Relaxed structures: Ta2Se

In Ta2Se, one Ta atom in 16 (13-fold site) was replaced by Ag, Cd or Pb. All runs used one cell of 24 atoms, in which the atoms and the lattice relaxed.

Ta2Se (P4/nmm), relaxed in optPBE-vdW (VASP):
{"group": "P4/nmm", "origin": 2, "cell": {"a": 3.405, "c": 10.258}, "sites": [["Se", "2c", 0.25, 0.25, 0.3557], ["Ta", "2c", 0.25, 0.25, 0.0743], ["Ta", "2c", 0.25, 0.25, 0.7668]]}

Ag substituting for Ta (13-fold site) in Ta2Se (P4/nmm), 1 in 16, relaxed in r2SCAN+rVV10 (our DFT code):
{"group": "I4mm", "cell": {"a": 6.758, "c": 20.09}, "sites": [["Ag", "2a", 0, 0, 0.3903], ["Se", "2a", 0, 0, 0.1803], ["Se", "2a", 0, 0, 0.6778], ["Se", "4b", 0, 0.5, 0.1792], ["Se", "8c", 0.2429, 0.2429, 0.821], ["Ta", "2a", 0, 0, 0.0395], ["Ta", "2a", 0, 0, 0.5381], ["Ta", "2a", 0, 0, 0.8781], ["Ta", "4b", 0, 0.5, 0.0375], ["Ta", "4b", 0, 0.5, 0.3785], ["Ta", "8c", 0.2479, 0.2479, 0.962], ["Ta", "8c", 0.2492, 0.2492, 0.1184]]}

Ag substituting for Ta (13-fold site) in Ta2Se (P4/nmm), 1 in 16, relaxed in rVV10 (our DFT code):
{"group": "I4mm", "cell": {"a": 6.845, "c": 20.418}, "sites": [["Ag", "2a", 0, 0, 0.3908], ["Se", "2a", 0, 0, 0.1807], ["Se", "2a", 0, 0, 0.6786], ["Se", "4b", 0, 0.5, 0.1799], ["Se", "8c", 0.2424, 0.2424, 0.8203], ["Ta", "2a", 0, 0, 0.0391], ["Ta", "2a", 0, 0, 0.5381], ["Ta", "2a", 0, 0, 0.8787], ["Ta", "4b", 0, 0.5, 0.0373], ["Ta", "4b", 0, 0.5, 0.3798], ["Ta", "8c", 0.2478, 0.2478, 0.9623], ["Ta", "8c", 0.2495, 0.2495, 0.1174]]}

Ag substituting for Ta (13-fold site) in Ta2Se (P4/nmm), 1 in 16, relaxed in optPBE-vdW (VASP):
{"group": "I4mm", "cell": {"a": 6.833, "c": 20.609}, "sites": [["Ag", "2a", 0, 0, 0.3923], ["Se", "2a", 0, 0, 0.1782], ["Se", "2a", 0, 0, 0.676], ["Se", "4b", 0, 0.5, 0.1771], ["Se", "8c", 0.2421, 0.2421, 0.823], ["Ta", "2a", 0, 0, 0.0386], ["Ta", "2a", 0, 0, 0.5375], ["Ta", "2a", 0, 0, 0.8805], ["Ta", "4b", 0, 0.5, 0.0367], ["Ta", "4b", 0, 0.5, 0.3815], ["Ta", "8c", 0.2478, 0.2478, 0.963], ["Ta", "8c", 0.2493, 0.2493, 0.1156]]}

Ag substituting for Ta (13-fold site) in Ta2Se (P4/nmm), 1 in 16, relaxed in r2SCAN+rVV10+SOC (our DFT code):
{"group": "I4mm", "cell": {"a": 6.757, "c": 20.091}, "sites": [["Ag", "2a", 0, 0, 0.3903], ["Se", "2a", 0, 0, 0.1801], ["Se", "2a", 0, 0, 0.6779], ["Se", "4b", 0, 0.5, 0.179], ["Se", "8c", 0.243, 0.243, 0.8211], ["Ta", "2a", 0, 0, 0.0395], ["Ta", "2a", 0, 0, 0.5382], ["Ta", "2a", 0, 0, 0.8782], ["Ta", "4b", 0, 0.5, 0.0375], ["Ta", "4b", 0, 0.5, 0.3785], ["Ta", "8c", 0.2479, 0.2479, 0.9619], ["Ta", "8c", 0.2494, 0.2494, 0.1184]]}

Cd substituting for Ta (13-fold site) in Ta2Se (P4/nmm), 1 in 16, relaxed in r2SCAN+rVV10 (our DFT code):
{"group": "I4mm", "cell": {"a": 6.771, "c": 20.113}, "sites": [["Cd", "2a", 0, 0, 0.3884], ["Se", "2a", 0, 0, 0.1801], ["Se", "2a", 0, 0, 0.6767], ["Se", "4b", 0, 0.5, 0.1793], ["Se", "8c", 0.2407, 0.2407, 0.8204], ["Ta", "2a", 0, 0, 0.0395], ["Ta", "2a", 0, 0, 0.5376], ["Ta", "2a", 0, 0, 0.879], ["Ta", "4b", 0, 0.5, 0.0379], ["Ta", "4b", 0, 0.5, 0.38], ["Ta", "8c", 0.2475, 0.2475, 0.9624], ["Ta", "8c", 0.2488, 0.2488, 0.1184]]}

Cd substituting for Ta (13-fold site) in Ta2Se (P4/nmm), 1 in 16, relaxed in rVV10 (our DFT code):
{"group": "I4mm", "cell": {"a": 6.858, "c": 20.447}, "sites": [["Cd", "2a", 0, 0, 0.3892], ["Se", "2a", 0, 0, 0.1804], ["Se", "2a", 0, 0, 0.6774], ["Se", "4b", 0, 0.5, 0.1799], ["Se", "8c", 0.2402, 0.2402, 0.8197], ["Ta", "2a", 0, 0, 0.0391], ["Ta", "2a", 0, 0, 0.5377], ["Ta", "2a", 0, 0, 0.8796], ["Ta", "4b", 0, 0.5, 0.0377], ["Ta", "4b", 0, 0.5, 0.3812], ["Ta", "8c", 0.2473, 0.2473, 0.9627], ["Ta", "8c", 0.249, 0.249, 0.1174]]}

Cd substituting for Ta (13-fold site) in Ta2Se (P4/nmm), 1 in 16, relaxed in optPBE-vdW (VASP):
{"group": "I4mm", "cell": {"a": 6.847, "c": 20.626}, "sites": [["Cd", "2a", 0, 0, 0.3905], ["Se", "2a", 0, 0, 0.1779], ["Se", "2a", 0, 0, 0.6749], ["Se", "4b", 0, 0.5, 0.1773], ["Se", "8c", 0.2397, 0.2397, 0.8222], ["Ta", "2a", 0, 0, 0.0387], ["Ta", "2a", 0, 0, 0.5371], ["Ta", "2a", 0, 0, 0.8813], ["Ta", "4b", 0, 0.5, 0.0371], ["Ta", "4b", 0, 0.5, 0.3829], ["Ta", "8c", 0.2473, 0.2473, 0.9633], ["Ta", "8c", 0.2489, 0.2489, 0.1157]]}

Cd substituting for Ta (13-fold site) in Ta2Se (P4/nmm), 1 in 16, relaxed in r2SCAN+rVV10+SOC (our DFT code):
{"group": "I4mm", "cell": {"a": 6.77, "c": 20.109}, "sites": [["Cd", "2a", 0, 0, 0.3885], ["Se", "2a", 0, 0, 0.1799], ["Se", "2a", 0, 0, 0.6767], ["Se", "4b", 0, 0.5, 0.1791], ["Se", "8c", 0.2407, 0.2407, 0.8204], ["Ta", "2a", 0, 0, 0.0394], ["Ta", "2a", 0, 0, 0.5377], ["Ta", "2a", 0, 0, 0.8791], ["Ta", "4b", 0, 0.5, 0.0379], ["Ta", "4b", 0, 0.5, 0.3799], ["Ta", "8c", 0.2474, 0.2474, 0.9623], ["Ta", "8c", 0.249, 0.249, 0.1185]]}

Pb substituting for Ta (13-fold site) in Ta2Se (P4/nmm), 1 in 16, relaxed in r2SCAN+rVV10 (our DFT code):
{"group": "I4mm", "cell": {"a": 6.829, "c": 20.028}, "sites": [["Pb", "2a", 0, 0, 0.3837], ["Se", "2a", 0, 0, 0.1802], ["Se", "2a", 0, 0, 0.6761], ["Se", "4b", 0, 0.5, 0.1791], ["Se", "8c", 0.2331, 0.2331, 0.8201], ["Ta", "2a", 0, 0, 0.0397], ["Ta", "2a", 0, 0, 0.538], ["Ta", "2a", 0, 0, 0.8811], ["Ta", "4b", 0, 0.5, 0.038], ["Ta", "4b", 0, 0.5, 0.3801], ["Ta", "8c", 0.2467, 0.2467, 0.9629], ["Ta", "8c", 0.2488, 0.2488, 0.1187]]}

Pb substituting for Ta (13-fold site) in Ta2Se (P4/nmm), 1 in 16, relaxed in rVV10 (our DFT code):
{"group": "I4mm", "cell": {"a": 6.925, "c": 20.332}, "sites": [["Pb", "2a", 0, 0, 0.3818], ["Se", "2a", 0, 0, 0.1805], ["Se", "2a", 0, 0, 0.6771], ["Se", "4b", 0, 0.5, 0.1798], ["Se", "8c", 0.2317, 0.2317, 0.8196], ["Ta", "2a", 0, 0, 0.0394], ["Ta", "2a", 0, 0, 0.538], ["Ta", "2a", 0, 0, 0.882], ["Ta", "4b", 0, 0.5, 0.0379], ["Ta", "4b", 0, 0.5, 0.3813], ["Ta", "8c", 0.2468, 0.2468, 0.9633], ["Ta", "8c", 0.2492, 0.2492, 0.1178]]}

Pb substituting for Ta (13-fold site) in Ta2Se (P4/nmm), 1 in 16, relaxed in optPBE-vdW (VASP):
{"group": "I4mm", "cell": {"a": 6.91, "c": 20.506}, "sites": [["Pb", "2a", 0, 0, 0.3831], ["Se", "2a", 0, 0, 0.178], ["Se", "2a", 0, 0, 0.6748], ["Se", "4b", 0, 0.5, 0.1774], ["Se", "8c", 0.2316, 0.2316, 0.8222], ["Ta", "2a", 0, 0, 0.0389], ["Ta", "2a", 0, 0, 0.5374], ["Ta", "2a", 0, 0, 0.8837], ["Ta", "4b", 0, 0.5, 0.0374], ["Ta", "4b", 0, 0.5, 0.383], ["Ta", "8c", 0.2468, 0.2468, 0.9639], ["Ta", "8c", 0.2491, 0.2491, 0.1161]]}

Pb substituting for Ta (13-fold site) in Ta2Se (P4/nmm), 1 in 16, relaxed in r2SCAN+rVV10+SOC (our DFT code):
{"group": "I4mm", "cell": {"a": 6.826, "c": 20.017}, "sites": [["Pb", "2a", 0, 0, 0.3864], ["Se", "2a", 0, 0, 0.18], ["Se", "2a", 0, 0, 0.6762], ["Se", "4b", 0, 0.5, 0.179], ["Se", "8c", 0.2337, 0.2337, 0.8199], ["Ta", "2a", 0, 0, 0.0396], ["Ta", "2a", 0, 0, 0.5383], ["Ta", "2a", 0, 0, 0.8806], ["Ta", "4b", 0, 0.5, 0.0379], ["Ta", "4b", 0, 0.5, 0.3798], ["Ta", "8c", 0.2463, 0.2463, 0.9627], ["Ta", "8c", 0.2489, 0.2489, 0.1188]]}
